Relaxed structures: YPtSb

The amount of V in YPtSb was varied, by putting it in place of one Y atom in cells of 24 and 12 atoms. In each cell the atoms and the lattice relaxed.

V substituting for Y in YPtSb (F-43m), 25% V, spin-polarized, relaxed in PBE (VASP):
{"group": "P-43m", "cell": {"a": 6.533}, "sites": [["Pt", "4e", 0.2637, 0.2637, 0.7363], ["Sb", "1a", 0, 0, 0], ["Sb", "3c", 0, 0.5, 0.5], ["V", "1b", 0.5, 0.5, 0.5], ["Y", "3d", 0, 0, 0.5]]}

V substituting for Y in YPtSb (F-43m), 25% V, spin-polarized, relaxed in r2SCAN (VASP):
{"group": "P-43m", "cell": {"a": 6.501}, "sites": [["Pt", "4e", 0.2642, 0.2642, 0.7358], ["Sb", "1a", 0, 0, 0], ["Sb", "3c", 0, 0.5, 0.5], ["V", "1b", 0.5, 0.5, 0.5], ["Y", "3d", 0, 0, 0.5]]}
